Relaxed structures from a DFT study of Hf on Zn's site in ZnSe (F-43m)

They can include metastable forms and reference structures, such as a clean host or a free molecule. Learned potentials proposed many of the starting structures, and made any amorphous part.

A periodic cell (HfSe27Zn26, charge +2), relaxed in HSE06:
54
Lattice="-8.4998 0 8.4998 0 8.4998 8.4998 -8.4998 8.4998 0" pbc="T T T"
Zn -2.902 2.893 0.068
Zn -5.595 5.59 0.056
Zn -2.851 5.662 2.833
Zn -2.918 0.076 2.897
Zn -0.084 2.896 2.889
Zn -8.45 5.589 2.904
Zn -5.608 8.438 2.893
Se -4.26 4.24 4.24
Se -7.098 7.081 4.251
Se -9.922 9.905 4.259
Zn -5.604 0.077 5.584
Zn -8.434 2.892 5.6
Zn -0.076 5.59 5.577
Zn -5.671 5.661 5.646
Zn -2.905 8.433 5.6
Zn -2.845 2.842 5.654
Zn -11.325 5.68 5.674
Zn -8.51 8.498 5.681
Zn -5.691 11.313 5.675
Se -7.095 4.263 7.08
Se -9.924 7.079 7.076
Se -4.276 7.077 7.08
Se -12.738 9.904 7.077
Se -7.096 9.908 7.077
Se -9.918 12.734 7.081
Zn -5.614 2.893 8.412
Zn -2.924 5.587 8.423
Zn -8.512 5.691 8.491
Zn -11.319 8.498 8.492
Zn -5.702 8.498 8.491
Zn -8.512 11.308 8.492
Hf -8.496 16.932 8.499
Se -9.921 4.26 9.907
Se -12.746 7.082 9.907
Se -7.093 7.075 9.906
Se -15.567 9.941 9.932
Se -9.924 9.906 9.907
Se -4.278 9.908 9.904
Se -12.77 12.73 9.927
Se -7.102 12.737 9.9
Se -9.994 15.516 9.969
Zn -5.691 5.681 11.309
Zn -8.509 8.496 11.298
Zn -11.326 11.316 11.306
Zn -5.678 11.343 11.325
Se -9.922 7.083 12.728
Se -12.752 9.931 12.744
Se -7.099 9.906 12.723
Se -15.569 12.731 12.735
Se -12.758 15.559 12.745
Se -9.945 12.726 12.753
Se -15.526 15.514 15.509
Se -9.937 9.927 15.566
Se -12.747 12.729 15.555

A periodic cell (HfSe27Zn26, net moment 2 μB), relaxed in HSE06:
54
Lattice="-8.4998 0 8.4998 0 8.4998 8.4998 -8.4998 8.4998 0" pbc="T T T"
Zn -2.865 2.87 0.015
Zn -5.644 5.638 0.009
Zn -5.662 2.827 2.838
Zn -0.013 2.868 2.864
Zn -8.49 5.637 2.856
Zn -5.637 8.495 2.862
Se -9.918 9.91 4.246
Se -4.248 4.246 4.251
Se -7.083 7.081 4.25
Zn -8.484 2.871 5.634
Zn -0.007 5.639 5.646
Zn -2.864 8.495 5.636
Zn -2.837 2.828 5.663
Zn -11.331 5.679 5.669
Zn -5.663 5.676 5.665
Zn -8.502 8.507 5.663
Zn -5.675 11.336 5.673
Se -7.079 4.257 7.082
Se -9.915 7.085 7.085
Se -4.247 7.081 7.086
Se -12.753 9.91 7.081
Se -7.083 9.909 7.085
Se -9.918 12.737 7.081
Hf -8.501 0.017 8.498
Zn -5.636 2.867 8.487
Zn -8.5 5.676 8.5
Zn -11.337 8.507 8.497
Zn -5.662 8.506 8.502
Zn -8.5 11.335 8.499
Zn -11.352 14.139 8.493
Se -9.917 4.257 9.92
Se -12.75 7.081 9.917
Se -7.083 7.085 9.916
Se -9.914 9.909 9.916
Se -4.244 9.909 9.921
Se -12.749 12.749 9.925
Se -7.078 12.735 9.921
Se -15.503 10.004 9.997
Se -9.972 15.501 9.977
Zn -11.335 5.676 11.336
Zn -5.669 5.678 11.33
Zn -8.498 8.506 11.337
Zn -11.327 11.336 11.324
Zn -11.346 16.989 11.347
Se -12.75 9.936 12.75
Se -15.572 12.749 12.75
Se -9.914 7.081 12.753
Se -7.078 9.909 12.755
Se -9.928 12.749 12.75
Se -12.749 15.58 12.75
Zn -14.151 16.989 14.153
Se -9.999 10.009 15.5
Se -15.523 15.501 15.527
Se -12.749 12.748 15.573

A periodic cell (HfSe27Zn26, charge +1, net moment 1 μB), relaxed in HSE06:
54
Lattice="-8.4998 0 8.4998 0 8.4998 8.4998 -8.4998 8.4998 0" pbc="T T T"
Zn -2.88 2.872 0.038
Zn -5.608 5.6 0.034
Zn -2.844 5.67 2.84
Zn -2.888 0.032 2.864
Zn -0.048 2.875 2.864
Zn -8.485 5.616 2.868
Zn -5.641 8.473 2.856
Se -4.26 4.24 4.241
Se -7.1 7.081 4.233
Se -9.922 9.9 4.242
Zn -5.631 0.033 5.616
Zn -2.845 2.829 5.649
Zn -8.473 2.876 5.619
Zn -0.038 5.614 5.614
Zn -5.676 5.67 5.641
Zn -2.878 8.47 5.628
Zn -11.332 5.67 5.668
Zn -8.51 8.495 5.667
Zn -5.685 11.318 5.671
Se -7.091 4.259 7.067
Se -9.924 7.074 7.076
Se -4.27 7.078 7.07
Se -12.75 9.904 7.074
Se -7.096 9.904 7.077
Se -9.927 12.73 7.072
Zn -5.638 2.875 8.447
Zn -2.907 5.606 8.451
Zn -8.51 5.674 8.491
Zn -11.332 8.497 8.489
Zn -5.689 8.496 8.491
Zn -8.511 11.322 8.49
Hf -8.501 16.943 8.491
Se -9.927 4.259 9.916
Se -12.748 7.078 9.913
Se -7.095 7.074 9.908
Se -9.923 9.904 9.906
Se -4.271 9.905 9.91
Se -15.546 9.989 9.939
Se -12.767 12.729 9.919
Se -7.093 12.73 9.911
Se -10.012 15.483 9.96
Zn -5.689 5.67 11.314
Zn -8.51 8.496 11.314
Zn -11.335 11.318 11.312
Zn -5.68 11.329 11.334
Se -9.918 7.081 12.75
Se -12.758 9.918 12.743
Se -7.098 9.9 12.743
Se -15.578 12.731 12.741
Se -9.941 12.732 12.742
Se -12.759 15.561 12.741
Se -9.969 9.984 15.547
Se -15.498 15.475 15.519
Se -12.747 12.726 15.563

A periodic cell (HfSe27Zn26, charge -2), relaxed in HSE06:
54
Lattice="-8.4998 0 8.4998 0 8.4998 8.4998 -8.4998 8.4998 0" pbc="T T T"
Zn -2.186 2.043 0.701
Se -4.288 4.277 4.223
Se -7.113 7.132 4.181
Se -9.948 9.933 4.209
Zn -8.433 3.01 5.48
Zn -2.84 2.871 5.631
Zn -5.716 5.723 5.609
Zn -8.519 8.536 5.637
Zn -2.104 7.685 6.422
Se -7.089 4.289 7.046
Se -9.95 7.093 7.035
Se -4.386 7.028 7.129
Se -12.757 9.939 7.052
Se -7.1 9.942 7.052
Se -9.943 12.779 7.067
Zn -5.679 2.867 8.478
Zn -8.555 5.679 8.465
Zn -2.9 5.669 8.534
Zn -11.348 8.505 8.488
Zn -5.742 8.511 8.498
Zn -8.522 11.348 8.47
Se -9.954 4.305 9.905
Se -12.806 7.109 9.876
Se -7.139 7.069 9.906
Se -15.585 9.911 9.856
Se -9.949 9.943 9.902
Se -7.111 12.793 9.868
Se -9.996 15.62 9.889
Se -4.4 9.855 10.013
Se -12.79 12.717 9.95
Zn -8.537 14.256 11.233
Zn -8.506 2.877 11.262
Zn -11.387 5.7 11.271
Zn -5.732 5.651 11.34
Zn -8.544 8.519 11.312
Zn -14.122 8.627 11.346
Zn -5.731 11.382 11.31
Zn -11.425 11.272 11.417
Zn -11.406 16.951 11.364
Se -9.901 7.016 12.647
Se -9.955 12.855 12.629
Se -7.089 9.92 12.718
Se -12.678 9.801 12.836
Se -15.563 12.683 12.766
Se -12.798 15.527 12.793
Zn -8.471 5.684 14.122
Zn -5.686 8.494 14.161
Zn -14.016 11.338 14.151
Zn -11.417 14.068 14.23
Se -10.189 10.33 15.059
Se -15.573 15.574 15.598
Se -12.653 12.621 15.698
Hf -8.903 8.888 16.581
Zn -14.096 14.11 16.887

A periodic cell (HfSe27Zn26, charge -4), relaxed in HSE06:
54
Lattice="-8.4998 0 8.4998 0 8.4998 8.4998 -8.4998 8.4998 0" pbc="T T T"
Zn -2.524 2.433 0.429
Zn -0.673 2.055 2.014
Zn -5.712 2.913 2.811
Se -4.284 4.327 4.232
Se -7.116 7.125 4.226
Se -10.023 9.91 4.263
Zn -8.537 8.54 5.646
Zn -2.865 2.916 5.657
Zn -5.744 5.724 5.669
Zn -2.462 8.121 6.116
Zn -7.708 2.025 6.444
Se -9.861 12.79 7.022
Se -7.05 4.308 7.134
Se -9.951 7.1 7.062
Se -12.76 9.982 7.083
Se -7.115 9.964 7.055
Se -4.422 7.017 7.178
Zn -2.015 6.488 7.892
Zn -8.526 5.71 8.499
Zn -11.344 8.548 8.496
Zn -5.786 8.505 8.485
Zn -8.529 11.359 8.501
Zn -14.051 11.53 8.65
Se -15.436 9.876 9.778
Se -12.816 7.146 9.892
Se -9.95 9.964 9.941
Se -7.132 12.813 9.909
Se -12.57 12.894 9.923
Se -9.944 4.432 9.971
Se -7.098 7.061 9.953
Se -4.402 9.844 10.004
Se -9.868 15.685 10.12
Zn -11.375 5.802 11.312
Zn -8.509 8.529 11.301
Zn -14.173 14.014 11.344
Zn -14.164 8.637 11.386
Zn -8.607 14.12 11.429
Zn -11.418 11.432 11.467
Zn -11.491 16.921 11.457
Se -15.629 12.554 12.59
Se -9.846 7.061 12.714
Se -6.997 9.884 12.666
Se -12.684 9.836 12.832
Se -12.807 15.453 12.847
Se -9.815 12.655 12.866
Zn -16.813 14.062 14.01
Zn -14.089 11.423 14.089
Zn -11.327 14.002 14.202
Zn -14.178 16.959 14.207
Se -10.384 10.419 15.147
Se -15.663 15.59 15.572
Se -12.748 12.69 15.712
Hf -9.015 8.95 16.651
Zn -14.194 14.198 16.905

A periodic cell (HfSe27Zn26, charge -3, net moment 1 μB), relaxed in HSE06:
54
Lattice="-8.4998 0 8.4998 0 8.4998 8.4998 -8.4998 8.4998 0" pbc="T T T"
Zn -2.514 2.539 0.276
Zn -0.721 2.031 1.981
Zn -5.699 2.889 2.816
Zn -8.536 5.76 2.803
Se -4.262 4.309 4.228
Se -7.081 7.154 4.205
Se -9.985 9.904 4.254
Zn -2.801 2.922 5.64
Zn -5.701 5.729 5.633
Zn -8.492 8.562 5.644
Zn -8.361 2.946 5.653
Zn -14.154 8.494 5.746
Zn -2.034 7.61 6.527
Se -7.032 4.318 7.121
Se -9.902 7.116 7.068
Se -12.685 9.968 7.064
Se -7.077 9.97 7.064
Se -9.9 12.82 7.073
Se -4.383 7.034 7.154
Zn -8.494 5.741 8.528
Zn -11.308 8.533 8.518
Zn -5.725 8.538 8.51
Zn -14.081 11.387 8.519
Zn -8.507 11.374 8.478
Zn -2.842 5.716 8.558
Se -15.422 9.86 9.78
Se -12.769 7.139 9.905
Se -9.901 9.961 9.943
Se -7.099 12.816 9.9
Se -9.89 4.423 9.966
Se -7.064 7.105 9.966
Se -4.343 9.883 9.995
Se -12.711 12.757 9.988
Se -9.975 15.647 9.967
Zn -11.336 5.772 11.313
Zn -8.491 8.536 11.36
Zn -14.093 8.666 11.374
Zn -14.25 14.074 11.421
Zn -11.448 16.94 11.431
Zn -11.386 11.295 11.459
Se -9.841 7.049 12.712
Se -15.648 12.572 12.651
Se -9.876 12.814 12.725
Se -7.027 9.937 12.767
Se -12.805 15.493 12.844
Se -12.665 9.838 12.869
Zn -14.071 11.426 14.079
Zn -16.818 14.125 14.052
Zn -11.348 14.079 14.263
Se -10.254 10.305 15.044
Se -15.618 15.616 15.603
Se -12.689 12.661 15.72
Hf -8.957 8.945 16.681
Zn -14.129 14.201 16.923

A periodic cell (HfSe27Zn26, charge -1, net moment 1 μB), relaxed in HSE06:
54
Lattice="-8.4998 0 8.4998 0 8.4998 8.4998 -8.4998 8.4998 0" pbc="T T T"
Zn -2.952 2.943 0.049
Zn -0.024 2.799 2.785
Zn -2.904 5.683 2.826
Zn -2.968 0.067 2.931
Zn -8.468 5.601 2.945
Se -4.305 4.245 4.245
Se -7.088 7.109 4.239
Se -9.957 9.929 4.258
Zn -8.477 2.937 5.612
Zn -2.897 2.836 5.674
Zn -5.727 5.673 5.671
Zn -8.525 8.501 5.659
Zn -2.134 7.896 6.297
Se -9.894 12.694 7.007
Se -7.1 4.249 7.103
Se -9.953 7.075 7.068
Se -4.435 7.076 7.083
Se -12.804 9.909 7.091
Se -7.12 9.932 7.061
Zn -2.347 6.208 8.047
Hf -0.29 8.337 8.374
Zn -8.531 5.677 8.492
Zn -11.357 8.506 8.493
Zn -5.758 8.492 8.48
Zn -8.548 11.32 8.486
Zn -14.152 11.386 8.573
Se -12.658 12.809 9.802
Se -9.956 4.266 9.931
Se -12.803 7.096 9.903
Se -7.123 7.072 9.925
Se -15.628 9.869 9.867
Se -9.967 9.929 9.912
Se -4.31 9.909 9.9
Se -7.12 12.75 9.9
Se -10.032 15.494 10.217
Zn -5.629 5.586 11.21
Zn -8.546 8.512 11.295
Zn -11.54 11.302 11.32
Zn -5.711 11.336 11.321
Zn -14.129 8.602 11.386
Se -15.509 12.633 12.645
Se -9.87 7 12.661
Se -7.126 9.912 12.739
Se -9.987 12.708 12.721
Se -12.61 9.764 12.844
Se -12.832 15.552 12.752
Zn -16.965 14.012 14
Zn -14.103 11.201 14.061
Zn -11.358 14.159 14.145
Zn -5.689 8.517 14.151
Se -12.824 12.744 15.536
Se -15.587 15.464 15.452
Se -9.974 10.193 15.562
Zn -14.175 14.169 16.983

A periodic cell (HfSe27Zn26), relaxed in HSE06:
54
Lattice="-8.4998 0 8.4998 0 8.4998 8.4998 -8.4998 8.4998 0" pbc="T T T"
Zn -5.635 5.638 0.031
Zn -2.951 2.965 0.074
Zn -2.885 5.688 2.834
Zn -2.995 0.128 2.969
Zn -8.449 5.579 2.961
Se -4.29 4.251 4.244
Se -7.092 7.12 4.224
Se -9.927 9.944 4.254
Zn -5.662 0.068 5.636
Zn -8.478 2.937 5.625
Zn -5.727 5.675 5.639
Zn -2.871 2.85 5.664
Zn -8.518 8.502 5.664
Zn -2.164 7.796 6.345
Se -7.109 9.94 7.049
Se -9.875 12.707 7.015
Se -7.099 4.268 7.094
Se -9.944 7.085 7.067
Se -4.436 7.096 7.066
Se -12.769 9.924 7.087
Zn -2.534 6.027 8.169
Hf -0.309 8.251 8.351
Zn -5.625 2.916 8.521
Zn -8.526 5.694 8.49
Zn -11.34 8.507 8.495
Zn -5.759 8.521 8.49
Zn -8.535 11.305 8.485
Se -15.619 9.854 9.793
Se -12.639 12.836 9.799
Se -9.938 4.279 9.93
Se -12.779 7.098 9.908
Se -7.12 7.089 9.921
Se -9.958 9.934 9.913
Se -4.319 9.933 9.909
Se -7.126 12.751 9.9
Se -10.019 15.553 10.217
Zn -5.63 5.62 11.207
Zn -8.511 2.799 11.257
Zn -8.542 8.524 11.301
Zn -11.516 11.305 11.315
Zn -5.715 11.355 11.337
Zn -14.126 8.603 11.363
Se -15.498 12.642 12.63
Se -9.871 7.018 12.684
Se -7.131 9.927 12.748
Se -9.989 12.716 12.732
Se -12.615 9.776 12.82
Se -12.825 15.565 12.758
Zn -8.471 5.51 13.982
Zn -14.095 11.207 14.052
Zn -11.352 14.175 14.161
Se -12.813 12.744 15.535
Se -15.545 15.478 15.478
Se -9.964 10.149 15.61

A periodic cell (HfSe27Zn26, charge +2), relaxed in DD-RSH-CAM:
54
Lattice="-8.4998 0 8.4998 0 8.4998 8.4998 -8.4998 8.4998 0" pbc="T T T"
Zn -2.897 2.888 0.062
Zn -5.597 5.591 0.051
Zn -2.849 5.663 2.832
Zn -2.915 0.071 2.895
Zn -0.078 2.891 2.885
Zn -8.455 5.59 2.902
Zn -5.611 8.444 2.89
Se -4.26 4.24 4.24
Se -7.099 7.084 4.247
Se -9.919 9.904 4.256
Zn -5.607 0.073 5.586
Zn -8.44 2.888 5.604
Zn -0.071 5.592 5.579
Zn -5.673 5.662 5.648
Zn -2.901 8.439 5.604
Zn -2.843 2.84 5.656
Zn -11.325 5.68 5.675
Zn -8.509 8.497 5.681
Zn -5.69 11.312 5.675
Se -7.097 4.261 7.081
Se -9.925 7.08 7.076
Se -4.273 7.08 7.081
Se -12.741 9.903 7.08
Se -7.096 9.908 7.077
Se -9.916 12.738 7.083
Zn -5.619 2.889 8.418
Zn -2.923 5.589 8.427
Zn -8.511 5.69 8.491
Zn -11.318 8.496 8.492
Zn -5.702 8.497 8.491
Zn -8.512 11.308 8.492
Hf -8.496 16.933 8.499
Se -9.92 4.259 9.905
Se -12.749 7.085 9.905
Se -7.093 7.075 9.906
Se -15.577 9.93 9.922
Se -9.925 9.907 9.907
Se -4.276 9.907 9.902
Se -12.771 12.729 9.93
Se -7.104 12.742 9.898
Se -9.983 15.527 9.958
Zn -5.692 5.68 11.309
Zn -8.51 8.496 11.298
Zn -11.327 11.314 11.307
Zn -5.68 11.341 11.323
Se -9.921 7.086 12.731
Se -12.752 9.933 12.745
Se -7.102 9.905 12.725
Se -15.567 12.731 12.734
Se -12.758 15.556 12.745
Se -9.948 12.726 12.754
Se -15.537 15.526 15.52
Se -9.926 9.917 15.577
Se -12.746 12.728 15.552

A periodic cell (HfSe27Zn26, net moment 2 μB), relaxed in DD-RSH-CAM:
54
Lattice="-8.4998 0 8.4998 0 8.4998 8.4998 -8.4998 8.4998 0" pbc="T T T"
Zn -2.864 2.869 0.015
Zn -5.644 5.638 0.01
Zn -5.661 2.826 2.838
Zn -0.013 2.867 2.863
Zn -8.489 5.637 2.856
Zn -5.638 8.496 2.862
Se -7.083 7.082 4.25
Se -9.918 9.91 4.246
Se -4.248 4.247 4.251
Zn -8.484 2.869 5.635
Zn -0.007 5.639 5.647
Zn -2.863 8.495 5.636
Zn -2.837 2.827 5.663
Zn -11.331 5.678 5.669
Zn -5.663 5.676 5.665
Zn -8.502 8.506 5.663
Zn -5.675 11.336 5.673
Se -7.08 4.258 7.082
Se -9.915 7.086 7.084
Se -4.246 7.082 7.086
Se -12.754 9.91 7.081
Se -7.083 9.909 7.085
Se -9.918 12.737 7.081
Hf -8.501 0.017 8.498
Zn -5.637 2.866 8.487
Zn -2.852 5.639 8.493
Zn -8.5 5.675 8.5
Zn -11.337 8.506 8.498
Zn -5.662 8.505 8.502
Zn -8.5 11.334 8.5
Se -9.917 4.258 9.92
Se -12.75 7.082 9.917
Se -7.083 7.086 9.916
Se -9.914 9.909 9.916
Se -4.243 9.91 9.921
Se -12.749 12.75 9.926
Se -7.079 12.735 9.921
Se -15.504 10.003 9.995
Se -9.97 15.503 9.975
Zn -11.335 5.676 11.336
Zn -5.669 5.678 11.33
Zn -8.498 8.505 11.337
Zn -11.326 11.335 11.324
Zn -11.345 16.99 11.347
Se -12.75 9.937 12.75
Se -15.572 12.75 12.75
Se -9.914 7.082 12.753
Se -7.079 9.91 12.756
Se -9.929 12.749 12.75
Se -12.749 15.579 12.75
Zn -14.152 16.99 14.154
Se -9.998 10.008 15.501
Se -15.524 15.503 15.528
Se -12.749 12.749 15.572

A periodic cell (HfSe27Zn26, charge -1, net moment 1 μB), relaxed in DD-RSH-CAM:
54
Lattice="-8.4998 0 8.4998 0 8.4998 8.4998 -8.4998 8.4998 0" pbc="T T T"
Zn -2.955 2.943 0.047
Zn -0.023 2.799 2.787
Zn -2.908 5.683 2.823
Zn -2.969 0.065 2.934
Zn -8.463 5.596 2.948
Se -4.306 4.242 4.241
Se -7.086 7.114 4.236
Se -9.957 9.932 4.259
Zn -8.473 2.934 5.611
Zn -2.9 2.832 5.674
Zn -5.729 5.667 5.663
Zn -8.525 8.5 5.659
Zn -2.177 7.911 6.278
Se -9.9 12.69 7.006
Se -7.098 4.249 7.105
Se -9.953 7.075 7.066
Se -4.446 7.079 7.08
Se -12.805 9.907 7.092
Se -7.123 9.938 7.06
Zn -2.372 6.189 8.065
Hf -0.297 8.34 8.383
Zn -8.531 5.676 8.493
Zn -11.355 8.505 8.493
Zn -5.762 8.497 8.483
Zn -8.549 11.323 8.487
Zn -14.142 11.391 8.573
Se -12.632 12.825 9.788
Se -9.957 4.267 9.931
Se -12.805 7.098 9.901
Se -7.124 7.074 9.927
Se -15.618 9.87 9.869
Se -9.966 9.932 9.911
Se -4.307 9.907 9.898
Se -7.119 12.752 9.897
Se -10.025 15.499 10.226
Zn -5.62 5.589 11.203
Zn -8.548 8.514 11.296
Zn -11.534 11.299 11.321
Zn -5.711 11.333 11.317
Zn -14.116 8.604 11.395
Se -15.496 12.631 12.642
Se -9.876 7.002 12.655
Se -7.123 9.911 12.738
Se -9.989 12.706 12.72
Se -12.836 15.55 12.755
Se -12.578 9.747 12.864
Zn -16.971 14.013 14.002
Zn -14.092 11.189 14.062
Zn -11.358 14.158 14.145
Zn -5.692 8.514 14.157
Se -12.828 12.747 15.532
Se -15.598 15.469 15.455
Se -9.974 10.193 15.56
Zn -14.179 14.172 16.98

A periodic cell (HfSe27Zn26, charge -2), relaxed in DD-RSH-CAM:
54
Lattice="-8.4998 0 8.4998 0 8.4998 8.4998 -8.4998 8.4998 0" pbc="T T T"
Zn -2.214 2.071 0.682
Se -4.288 4.278 4.225
Se -7.116 7.132 4.179
Se -9.95 9.938 4.201
Zn -8.441 3.011 5.479
Zn -2.837 2.872 5.63
Zn -5.72 5.722 5.606
Zn -8.522 8.538 5.63
Zn -2.131 7.7 6.394
Se -7.089 4.285 7.049
Se -9.951 7.098 7.03
Se -7.108 9.947 7.048
Se -4.393 7.027 7.133
Se -12.754 9.942 7.05
Se -9.946 12.79 7.063
Zn -5.675 2.865 8.482
Zn -8.555 5.682 8.459
Zn -2.896 5.671 8.54
Zn -11.348 8.505 8.488
Zn -5.748 8.517 8.493
Zn -8.527 11.356 8.467
Se -9.955 4.315 9.901
Se -12.813 7.113 9.873
Se -7.139 7.071 9.905
Se -15.582 9.902 9.857
Se -9.95 9.949 9.898
Se -7.114 12.793 9.87
Se -9.983 15.636 9.871
Se -4.407 9.852 10.017
Se -12.784 12.713 9.961
Zn -8.54 14.263 11.225
Zn -8.505 2.875 11.255
Zn -11.396 5.702 11.269
Zn -5.733 5.651 11.34
Zn -8.542 8.526 11.309
Zn -5.736 11.386 11.315
Zn -14.116 8.626 11.356
Zn -11.423 11.258 11.429
Zn -11.4 16.945 11.359
Se -9.899 7.017 12.637
Se -9.959 12.861 12.623
Se -7.089 9.916 12.725
Se -15.553 12.673 12.772
Se -12.792 15.518 12.799
Se -12.655 9.772 12.861
Zn -8.467 5.686 14.121
Zn -5.683 8.488 14.166
Zn -14 11.324 14.162
Zn -11.415 14.054 14.242
Se -10.205 10.325 15.062
Se -15.573 15.571 15.609
Se -12.631 12.597 15.726
Hf -8.891 8.898 16.571
Zn -14.091 14.098 16.889

A periodic cell (HfSe27Zn26, charge +1, net moment 1 μB), relaxed in DD-RSH-CAM:
54
Lattice="-8.4998 0 8.4998 0 8.4998 8.4998 -8.4998 8.4998 0" pbc="T T T"
Zn -2.882 2.875 0.04
Zn -5.598 5.591 0.037
Zn -2.843 5.669 2.839
Zn -2.889 0.028 2.866
Zn -0.046 2.873 2.865
Zn -8.489 5.62 2.868
Zn -5.637 8.475 2.861
Se -4.26 4.24 4.241
Se -7.099 7.082 4.232
Se -9.921 9.901 4.243
Zn -5.631 0.031 5.614
Zn -8.475 2.873 5.62
Zn -0.036 5.615 5.612
Zn -5.678 5.667 5.642
Zn -2.88 8.473 5.625
Zn -2.842 2.832 5.652
Zn -11.33 5.672 5.668
Zn -8.509 8.493 5.667
Zn -5.686 11.317 5.671
Se -7.094 4.257 7.067
Se -9.923 7.077 7.078
Se -4.271 7.08 7.066
Se -12.749 9.905 7.073
Se -7.097 9.903 7.077
Se -9.922 12.737 7.074
Zn -5.635 2.877 8.446
Zn -2.917 5.599 8.449
Zn -8.509 5.673 8.49
Zn -11.333 8.496 8.49
Zn -5.688 8.495 8.491
Zn -8.51 11.32 8.489
Hf -8.5 16.947 8.489
Se -9.923 4.258 9.916
Se -12.748 7.081 9.915
Se -7.097 7.077 9.907
Se -9.922 9.904 9.905
Se -4.273 9.907 9.912
Se -15.533 9.988 9.939
Se -12.77 12.727 9.928
Se -7.099 12.737 9.909
Se -10.024 15.48 9.95
Zn -5.69 5.67 11.313
Zn -8.511 8.495 11.314
Zn -11.333 11.316 11.312
Zn -5.684 11.333 11.332
Se -9.918 7.082 12.75
Se -12.757 9.925 12.744
Se -7.099 9.902 12.742
Se -15.573 12.732 12.741
Se -9.944 12.732 12.743
Se -12.761 15.556 12.743
Se -9.98 9.983 15.549
Se -15.482 15.468 15.525
Se -12.743 12.725 15.554

A periodic cell (HfSe27Zn26, charge -4), relaxed in DD-RSH-CAM:
54
Lattice="-8.4998 0 8.4998 0 8.4998 8.4998 -8.4998 8.4998 0" pbc="T T T"
Zn -2.609 2.559 0.335
Zn -0.722 2.051 1.994
Se -4.3 4.329 4.223
Se -7.117 7.136 4.218
Se -10.03 9.924 4.267
Zn -8.541 8.545 5.639
Zn -2.884 2.919 5.656
Zn -5.753 5.728 5.661
Zn -2.556 8.184 6.062
Zn -7.672 2.038 6.434
Se -9.883 12.784 7.03
Se -7.04 4.312 7.147
Se -9.943 7.102 7.071
Se -12.771 9.982 7.085
Se -7.117 9.957 7.063
Se -4.431 7.004 7.193
Zn -2.017 6.514 7.866
Zn -8.514 5.709 8.511
Zn -11.352 8.543 8.492
Zn -5.788 8.499 8.505
Zn -8.539 11.358 8.499
Zn -14.032 11.532 8.672
Se -15.447 9.892 9.78
Se -12.825 7.14 9.887
Se -9.948 9.951 9.94
Se -7.134 12.813 9.9
Se -12.527 12.894 9.943
Se -9.936 4.44 9.99
Se -7.084 7.047 9.977
Se -4.389 9.848 9.993
Se -9.86 15.707 10.113
Zn -11.384 5.81 11.321
Zn -8.515 8.511 11.312
Zn -5.716 11.403 11.296
Zn -14.172 8.641 11.371
Zn -14.152 13.993 11.363
Zn -8.602 14.134 11.41
Zn -11.374 11.416 11.484
Zn -11.489 16.918 11.456
Se -15.621 12.512 12.592
Se -9.851 7.056 12.731
Se -6.988 9.867 12.657
Se -12.668 9.804 12.844
Se -9.762 12.656 12.874
Se -12.796 15.441 12.87
Zn -16.824 14.033 14.01
Zn -14.083 11.389 14.112
Zn -11.291 13.992 14.207
Zn -14.195 16.943 14.231
Se -10.323 10.44 15.115
Se -15.688 15.569 15.578
Se -12.726 12.676 15.735
Hf -9.019 8.958 16.634
Zn -14.201 14.192 16.911

A periodic cell (HfSe27Zn26, charge -3, net moment 1 μB), relaxed in DD-RSH-CAM:
54
Lattice="-8.4998 0 8.4998 0 8.4998 8.4998 -8.4998 8.4998 0" pbc="T T T"
Zn -2.521 2.552 0.268
Zn -0.697 2.058 2.004
Zn -5.7 2.891 2.815
Zn -8.538 5.764 2.796
Se -4.264 4.31 4.229
Se -7.084 7.153 4.204
Se -9.984 9.908 4.261
Zn -2.8 2.929 5.643
Zn -5.705 5.729 5.63
Zn -8.49 8.561 5.645
Zn -8.362 2.942 5.651
Zn -14.155 8.492 5.753
Zn -2.052 7.616 6.502
Se -7.033 4.318 7.124
Se -9.902 7.116 7.067
Se -12.684 9.973 7.066
Se -7.081 9.975 7.065
Se -9.906 12.838 7.073
Se -4.386 7.035 7.155
Zn -8.491 5.742 8.528
Zn -11.308 8.533 8.518
Zn -5.722 8.546 8.509
Zn -14.084 11.387 8.524
Zn -8.512 11.383 8.474
Zn -11.34 14.226 8.571
Se -15.421 9.85 9.785
Se -12.773 7.141 9.902
Se -9.902 9.967 9.939
Se -7.101 12.817 9.899
Se -9.889 4.431 9.972
Se -7.06 7.11 9.966
Se -4.34 9.886 9.998
Se -12.705 12.753 9.999
Se -9.96 15.667 9.96
Zn -11.345 5.774 11.315
Zn -8.489 8.544 11.357
Zn -14.089 8.661 11.384
Zn -14.258 14.065 11.418
Zn -11.444 16.938 11.431
Zn -11.382 11.282 11.472
Se -15.66 12.539 12.631
Se -9.839 7.052 12.703
Se -9.873 12.816 12.723
Se -7.022 9.934 12.767
Se -12.809 15.482 12.847
Se -12.649 9.811 12.89
Zn -16.818 14.111 14.041
Zn -14.071 11.41 14.078
Zn -11.345 14.071 14.268
Se -10.266 10.292 15.03
Se -15.627 15.607 15.599
Se -12.688 12.65 15.726
Hf -8.945 8.96 16.663
Zn -14.131 14.199 16.922
